Relaxed structures: La2Y3PdPt

Biaxial strain was applied to La2Y3PdPt in the (001) plane. Positive strain is tensile. Indices refer to the conventional cell of the ordered crystal (P-1). The atoms and the rest of the lattice relaxed, so that the only stress is the imposed one.

La2Y3PdPt (P-1), relaxed in r2SCAN (VASP):
{"group": "P-1", "cell": {"a": 6.65, "b": 7.538, "c": 8.778, "alpha": 102.37, "beta": 99.62, "gamma": 106.57}, "sites": [["La", "2i", 0.4803, 0.0794, 0.8159], ["La", "2i", 0.4836, 0.5688, 0.8151], ["Pd", "2i", 0.0948, 0.7128, 0.7584], ["Pt", "2i", 0.0924, 0.2121, 0.7554], ["Y", "1a", 0, 0, 0], ["Y", "1c", 0, 0.5, 0], ["Y", "2i", 0.2008, 0.6605, 0.4321], ["Y", "2i", 0.2011, 0.1565, 0.4327]]}

La2Y3PdPt (P-1), -0.75% biaxial strain in the (001) plane, relaxed in r2SCAN (VASP):
{"group": "P-1", "cell": {"a": 6.6, "b": 7.483, "c": 8.831, "alpha": 102.22, "beta": 99.55, "gamma": 106.58}, "sites": [["La", "2i", 0.4807, 0.0783, 0.8163], ["La", "2i", 0.4835, 0.5702, 0.8159], ["Pd", "2i", 0.0942, 0.7128, 0.7581], ["Pt", "2i", 0.0917, 0.2117, 0.7553], ["Y", "1a", 0, 0, 0], ["Y", "1c", 0, 0.5, 0], ["Y", "2i", 0.202, 0.6605, 0.4316], ["Y", "2i", 0.2023, 0.1574, 0.4334]]}

La2Y3PdPt (P-1), -0.75% biaxial strain in the (001) plane, relaxed in PBEsol (VASP):
{"group": "P-1", "cell": {"a": 6.473, "b": 7.348, "c": 8.676, "alpha": 102.17, "beta": 99.72, "gamma": 106.59}, "sites": [["La", "2i", 0.4909, 0.0812, 0.8187], ["La", "2i", 0.4926, 0.5744, 0.8185], ["Pd", "2i", 0.096, 0.7139, 0.7596], ["Pt", "2i", 0.0927, 0.2126, 0.7572], ["Y", "1a", 0, 0, 0], ["Y", "1c", 0, 0.5, 0], ["Y", "2i", 0.2052, 0.6614, 0.4351], ["Y", "2i", 0.2055, 0.1592, 0.4367]]}

La2Y3PdPt (P-1), +0.75% biaxial strain in the (001) plane, relaxed in r2SCAN (VASP):
{"group": "P-1", "cell": {"a": 6.7, "b": 7.596, "c": 8.718, "alpha": 102.53, "beta": 99.64, "gamma": 106.58}, "sites": [["La", "2i", 0.4802, 0.081, 0.816], ["La", "2i", 0.4839, 0.5672, 0.8141], ["Pd", "2i", 0.0947, 0.7127, 0.7586], ["Pt", "2i", 0.0928, 0.2124, 0.7554], ["Y", "1a", 0, 0, 0], ["Y", "1c", 0, 0.5, 0], ["Y", "2i", 0.1997, 0.6608, 0.433], ["Y", "2i", 0.2002, 0.1557, 0.4321]]}

La2Y3PdPt (P-1), +0.75% biaxial strain in the (001) plane, relaxed in PBEsol (VASP):
{"group": "P-1", "cell": {"a": 6.57, "b": 7.459, "c": 8.581, "alpha": 102.47, "beta": 100.03, "gamma": 106.59}, "sites": [["La", "2i", 0.49, 0.0824, 0.8181], ["La", "2i", 0.492, 0.5726, 0.8173], ["Pd", "2i", 0.0965, 0.714, 0.7601], ["Pt", "2i", 0.0937, 0.2132, 0.7576], ["Y", "1a", 0, 0, 0], ["Y", "1c", 0, 0.5, 0], ["Y", "2i", 0.2031, 0.6614, 0.4355], ["Y", "2i", 0.2035, 0.158, 0.4361]]}

La2Y3PdPt (P-1), +1.5% biaxial strain in the (001) plane, relaxed in r2SCAN (VASP):
{"group": "P-1", "cell": {"a": 6.75, "b": 7.653, "c": 8.65, "alpha": 102.72, "beta": 99.62, "gamma": 106.58}, "sites": [["La", "2i", 0.4807, 0.0833, 0.8166], ["La", "2i", 0.4848, 0.5649, 0.8129], ["Pd", "2i", 0.0941, 0.7123, 0.7587], ["Pt", "2i", 0.0929, 0.2126, 0.7554], ["Y", "1a", 0, 0, 0], ["Y", "1c", 0, 0.5, 0], ["Y", "2i", 0.1988, 0.6616, 0.4344], ["Y", "2i", 0.1996, 0.1548, 0.4317]]}

La2Y3PdPt (P-1), +1.5% biaxial strain in the (001) plane, relaxed in PBEsol (VASP):
{"group": "P-1", "cell": {"a": 6.619, "b": 7.515, "c": 8.529, "alpha": 102.64, "beta": 100.15, "gamma": 106.59}, "sites": [["La", "2i", 0.49, 0.0833, 0.818], ["La", "2i", 0.492, 0.5715, 0.8166], ["Pd", "2i", 0.0964, 0.714, 0.7603], ["Pt", "2i", 0.094, 0.2133, 0.7579], ["Y", "1a", 0, 0, 0], ["Y", "1c", 0, 0.5, 0], ["Y", "2i", 0.2021, 0.6616, 0.4359], ["Y", "2i", 0.2027, 0.1573, 0.4359]]}

La2Y3PdPt (P-1), +1.5% biaxial strain in the (001) plane, other dimensions held, relaxed in r2SCAN (VASP):
{"group": "P-1", "cell": {"a": 6.75, "b": 7.653, "c": 8.79, "alpha": 102.54, "beta": 99.76, "gamma": 106.58}, "sites": [["La", "2i", 0.4757, 0.0789, 0.8141], ["La", "2i", 0.4793, 0.5657, 0.8124], ["Pd", "2i", 0.0949, 0.7129, 0.7585], ["Pt", "2i", 0.0937, 0.2123, 0.7551], ["Y", "1a", 0, 0, 0], ["Y", "1c", 0, 0.5, 0], ["Y", "2i", 0.1965, 0.6599, 0.4311], ["Y", "2i", 0.1975, 0.1544, 0.4307]]}

La2Y3PdPt (P-1), +1.5% biaxial strain in the (001) plane, other dimensions held, relaxed in PBEsol (VASP):
{"group": "P-1", "cell": {"a": 6.619, "b": 7.515, "c": 8.643, "alpha": 102.48, "beta": 100.02, "gamma": 106.59}, "sites": [["La", "2i", 0.4859, 0.0813, 0.8171], ["La", "2i", 0.4882, 0.5711, 0.8162], ["Pd", "2i", 0.0961, 0.7139, 0.7599], ["Pt", "2i", 0.094, 0.213, 0.7573], ["Y", "1a", 0, 0, 0], ["Y", "1c", 0, 0.5, 0], ["Y", "2i", 0.2005, 0.6607, 0.4342], ["Y", "2i", 0.2011, 0.1568, 0.4349]]}
